Relaxed structures: Mg2AsI

Films of Mg2AsI with (11-20) faces were cut to different thicknesses. Each has the bulk's composition, and bare surfaces. Indices refer to the conventional cell of the ordered crystal (R3m). The in-plane lattice was held at the bulk's, and all atoms relaxed.

The (11-20) surface of Mg2AsI (R3m), 4.4 Å film, relaxed in PBEsol (GPAW):
8
Lattice="7.806 0.0006 0 -2.5031 7.2346 0 0 0 15.2098" pbc="T T F"
As 4.023 2.497 6.086
I -0.935 6.191 6.529
Mg 6.015 3.534 7.099
Mg 4.08 0.439 7.541
Mg 2.828 4.057 7.669
Mg 4.764 7.152 8.111
I 0.316 2.574 8.681
As 2.771 6.114 9.124

The (11-20) surface of Mg2AsI (R3m), 6.6 Å film, relaxed in PBEsol (GPAW):
12
Lattice="7.806 0.0006 0 -2.5031 7.2346 0 0 0 17.4196" pbc="T T F"
As 3.652 2.638 6.251
I -0.972 6.3 6.508
Mg 5.807 3.691 6.784
Mg 4.365 0.382 7.049
I 0.066 2.732 8.71
Mg 3.149 3.371 8.71
As 2.931 6.022 8.71
Mg 5.197 7.074 8.71
Mg 4.365 0.382 10.371
Mg 5.807 3.691 10.636
I -0.972 6.3 10.911
As 3.652 2.638 11.169

The (11-20) surface of Mg2AsI (R3m), 8.8 Å film, relaxed in PBEsol (GPAW):
16
Lattice="7.806 0.0006 0 -2.5031 7.2346 0 0 0 19.6294" pbc="T T F"
As 3.789 2.485 6.107
Mg 5.898 3.598 6.683
I -0.977 6.216 6.775
Mg 4.279 1.016 8.119
Mg 3.038 3.784 8.177
I 0.152 2.516 8.561
Mg 5.026 6.837 8.784
As 2.658 6.105 9.204
As 3.909 2.488 10.425
Mg 6.278 3.219 10.846
I -1.1 6.133 11.068
Mg 4.289 0.167 11.452
Mg 3.027 4.633 11.511
I 0.274 2.599 12.854
Mg 4.647 7.216 12.946
As 2.537 6.103 13.522

The (11-20) surface of Mg2AsI (R3m), 11.0 Å film, relaxed in PBEsol (GPAW):
20
Lattice="7.806 0.0006 0 -2.5031 7.2346 0 0 0 21.8392" pbc="T T F"
As 3.666 2.754 6.216
I -0.989 6.349 6.565
Mg 5.846 3.711 6.802
Mg 4.227 0.567 7.258
Mg 3.142 3.558 8.623
I 0.057 2.722 8.742
As 2.791 6.106 8.74
Mg 5.071 7.055 8.659
Mg 4.628 0.026 10.92
As 3.707 2.446 10.92
Mg 5.998 3.419 10.92
I -1.046 6.243 10.92
I 0.057 2.722 13.097
As 2.791 6.106 13.099
Mg 3.142 3.558 13.216
Mg 5.071 7.055 13.18
Mg 4.227 0.567 14.582
Mg 5.846 3.711 15.037
I -0.989 6.349 15.274
As 3.666 2.754 15.624
